Relaxed structures: Zr2O

One point defect at a time was put into Zr2O: Zr vacancy; O interstitial; H interstitial. The perfect cell has 27 atoms. Its lattice was held, and the atoms relaxed.

Zr2O (P-31m), relaxed in r2SCAN:
{"group": "P-31m", "cell": {"a": 5.629, "c": 5.21}, "sites": [["O", "1a", 0, 0, 0], ["O", "2d", "1/3", "2/3", 0.5], ["Zr", "6k", 0, 0.333, 0.7533]]}

Zr2O (P-31m), relaxed in PBEsol:
{"group": "P-31m", "cell": {"a": 5.573, "c": 5.172}, "sites": [["O", "1a", 0, 0, 0], ["O", "2d", "1/3", "2/3", 0.5], ["Zr", "6k", 0, 0.3328, 0.752]]}

A neutral Zr vacancy in Zr2O (P-31m), 27-atom cell, relaxed in r2SCAN:
26
Lattice="2.8147 4.8752 -5.2102 2.8147 -4.8752 -5.2102 -5.6293 0 -5.2102" pbc="T T T"
Zr 3.724 0 -11.786
Zr -1.844 -3.283 -11.686
Zr 0.964 -1.599 -11.712
Zr -1.861 0 -11.729
Zr 0.964 1.599 -11.712
Zr -1.844 3.283 -11.686
O 5.526 0 -10.505
O -0.029 0 -10.42
Zr -0.905 -1.641 -9.149
Zr 1.888 0 -9.144
Zr -0.905 1.641 -9.149
O -2.786 -1.702 -7.852
O -2.786 1.702 -7.852
O 0.017 -3.159 -7.752
O 2.803 -1.643 -7.803
O 2.803 1.643 -7.803
O 0.017 3.159 -7.752
Zr -1.854 0 -6.603
Zr 0.947 -1.606 -6.453
Zr 0.947 1.606 -6.453
O -0.105 0 -5.155
Zr 1.884 -3.287 -3.954
Zr 1.884 3.287 -3.954
Zr -0.959 -1.647 -3.887
Zr 1.851 0 -3.86
Zr -0.959 1.647 -3.887

A neutral Zr vacancy in Zr2O (P-31m), 27-atom cell, relaxed in PBEsol:
26
Lattice="2.7865 4.8263 -5.1716 2.7865 -4.8263 -5.1716 -5.5729 0 -5.1716" pbc="T T T"
Zr 3.692 0 -11.702
Zr -1.828 -3.246 -11.606
Zr 0.954 -1.581 -11.64
Zr -1.841 0 -11.64
Zr 0.954 1.581 -11.64
Zr -1.828 3.246 -11.606
O 5.479 0 -10.415
O -0.022 0 -10.345
Zr -0.897 -1.625 -9.073
Zr 1.864 0 -9.068
Zr -0.897 1.625 -9.073
O -2.765 -1.667 -7.79
O -2.765 1.667 -7.79
O 0.009 -3.148 -7.707
O 2.78 -1.628 -7.744
O 2.78 1.628 -7.744
O 0.009 3.148 -7.707
Zr -1.839 0 -6.546
Zr 0.937 -1.588 -6.415
Zr 0.937 1.588 -6.415
O -0.086 0 -5.124
Zr 1.867 -3.253 -3.91
Zr -0.953 -1.625 -3.85
Zr -0.953 1.625 -3.85
Zr 1.867 3.253 -3.91
Zr 1.836 0 -3.838

A neutral O interstitial in Zr2O (P-31m), 27-atom cell, relaxed in r2SCAN:
{"group": "R32", "cell": {"a": 9.75, "c": 15.631}, "sites": [["O", "3a", 0, 0, 0], ["O", "3b", 0, 0, 0.5], ["O", "6c", 0, 0, 0.3299], ["O", "9d", 0, 0.6633, 0], ["O", "9e", 0, 0.3289, 0.5], ["Zr", "18f", 0.108, 0.2222, 0.7513], ["Zr", "18f", 0.1093, 0.8886, 0.4163], ["Zr", "18f", 0.1097, 0.8876, 0.0843]]}

A neutral O interstitial in Zr2O (P-31m), 27-atom cell, relaxed in PBEsol:
{"group": "R32", "cell": {"a": 9.653, "c": 15.515}, "sites": [["O", "3a", 0, 0, 0], ["O", "3b", 0, 0, 0.5], ["O", "6c", 0, 0, 0.1701], ["O", "9d", 0, 0.3297, 0], ["O", "9e", 0, 0.6633, 0.5], ["Zr", "18f", 0.108, 0.2223, 0.2511], ["Zr", "18f", 0.1094, 0.8888, 0.9163], ["Zr", "18f", 0.1098, 0.8878, 0.5838]]}

A neutral H interstitial in Zr2O (P-31m), 27-atom cell, relaxed in r2SCAN:
{"group": "R-3m", "cell": {"a": 9.75, "c": 15.631}, "sites": [["H", "3b", 0, 0, 0.5], ["O", "3a", 0, 0, 0], ["O", "6c", 0, 0, 0.3328], ["O", "18g", 0, 0.3337, 0.5], ["Zr", "18h", 0.1107, 0.5554, 0.251], ["Zr", "18h", 0.1108, 0.2216, 0.9176], ["Zr", "18h", 0.111, 0.222, 0.2513]]}

A neutral H interstitial in Zr2O (P-31m), 27-atom cell, relaxed in PBEsol:
{"group": "R-3m", "cell": {"a": 9.653, "c": 15.515}, "sites": [["H", "3b", 0, 0, 0.5], ["O", "3a", 0, 0, 0], ["O", "6c", 0, 0, 0.3327], ["O", "18g", 0, 0.3336, 0.5], ["Zr", "18h", 0.1107, 0.2214, 0.9171], ["Zr", "18h", 0.1109, 0.2219, 0.2509], ["Zr", "18h", 0.111, 0.5555, 0.2506]]}
